Crystal record: NaCrVO4 (Pnma)

The starting structure is that of NaV2O4 (Pnma), with the V on one of its sites replaced by Cr.

Method
VASP relaxed the atoms and the lattice in PBE+U, with PBE PAW potentials (O, Na_pv, V_pv, Cr_pv), a 520 eV cutoff, Gaussian smearing of 0.05 eV, U = 3.25 eV on V d, U = 3.7 eV on Cr d and 3×8×2 k-points along the computed cell's own vectors. r2SCAN was run once at that geometry, with no U, from the same starting spins. Its potential for Cr has the 3p shell in the core. The spins are collinear and spin–orbit coupling is left out, so no moment has an orbital part. An atom's moment is the part within a sphere round it, so the atoms' moments needn't add up to the cell's. In a test, such moments on V to Ni lay typically 0.2 to 0.4 μB from measured ordered moments. In a test, a search of spin orders like the one below ended with antiparallel spins for three in four known antiferromagnets, and with parallel ones for seven in eight ferromagnets.

Computing times, on virtual CPUs of a shared server
Method | k-points | Work | Runs | Total CPU time
PBE+U (VASP) | 3×8×2 | 1 cell of 28 atoms, relaxed | 4 | 2.3 h
r2SCAN (VASP) | 3×8×2 | 1 cell of 28 atoms, fixed geometry | 1 | 98 min
A total includes any relaxation, mostly from another method's geometry, and further runs for band edges, spin states, other properties or references, whose cells and meshes can differ.

The PBE+U formation energy is against the pure elements, each relaxed by the same method but with no U on V or Cr. It includes the fitted corrections of Wang et al. (2021) that the Materials Project uses: −0.687 eV for each O, −1.700 eV for each V and −1.999 eV for each Cr. In a test on known compounds, such values lay typically 0.05 eV per atom from measured enthalpies, and over 0.18 in one case of ten. It doesn't show whether the crystal is stable against other compounds.

Results
Property | Method and value
Net spin moment of the 28-atom cell | PBE+U gives 16.00 μB, r2SCAN gives 16.00 μB
Formation energy | PBE+U gives −2.376 eV/atom
Volume | PBE+U gives 10.53 Å³ per atom

In PBE+U the state given has parallel spins, and a gap at the computed k-points. Its spins started with sizes of 3 μB on V and 4 μB on Cr. The crystal was first relaxed from a start with parallel spins, and two other patterns of signs were then tried at that geometry. The first state is the one given. The nearest other had antiparallel spins that cancel, and lay 9 meV per atom of Cr or V above it. So small a difference leaves the true order open. The relaxation kept the symmetry of the atoms and their starting spins. Any distortions of under 0.02 Å were then averaged out.

Structure
The crystal is orthorhombic (Pnma). Its 28-atom cell in JSON:
{"lattice_angstrom": [[9.3036, 0.0, 0.0], [0.0, 3.0153, 0.0], [0.0, 0.0, 10.5147]], "species": ["O", "O", "O", "O", "O", "O", "O", "O", "O", "O", "O", "O", "O", "O", "O", "O", "Na", "Na", "Na", "Na", "V", "V", "V", "V", "Cr", "Cr", "Cr", "Cr"], "fractional": [[0.4758, 0.25, 0.2245], [0.9758, 0.25, 0.2755], [0.0242, 0.75, 0.7245], [0.5242, 0.75, 0.7755], [0.4222, 0.75, 0.4332], [0.5778, 0.25, 0.5668], [0.0778, 0.25, 0.9332], [0.9222, 0.75, 0.0668], [0.1129, 0.75, 0.4793], [0.8871, 0.25, 0.5207], [0.3871, 0.25, 0.9793], [0.6129, 0.75, 0.0207], [0.6973, 0.75, 0.3515], [0.3027, 0.25, 0.6485], [0.8027, 0.25, 0.8515], [0.1973, 0.75, 0.1485], [0.2573, 0.75, 0.8505], [0.7573, 0.75, 0.6495], [0.2427, 0.25, 0.3505], [0.7427, 0.25, 0.1495], [0.0633, 0.25, 0.1152], [0.4367, 0.75, 0.6152], [0.5633, 0.25, 0.3848], [0.9367, 0.75, 0.8848], [0.9185, 0.75, 0.399], [0.5815, 0.25, 0.899], [0.0815, 0.25, 0.601], [0.4185, 0.75, 0.101]]}

Spin moments in μB, in the same order of atoms:
PBE+U: −0.06 −0.06 −0.06 −0.06 −0.02 −0.02 −0.02 −0.02 −0.06 −0.06 −0.06 −0.06 −0.03 −0.03 −0.03 −0.03 0.00 0.00 0.00 0.00 1.10 1.10 1.10 1.10 2.96 2.96 2.96 2.96
r2SCAN: −0.06 −0.06 −0.06 −0.06 −0.02 −0.02 −0.02 −0.02 −0.03 −0.03 −0.03 −0.03 −0.02 −0.02 −0.02 −0.02 0.00 0.00 0.00 0.00 1.12 1.12 1.12 1.12 2.88 2.88 2.88 2.88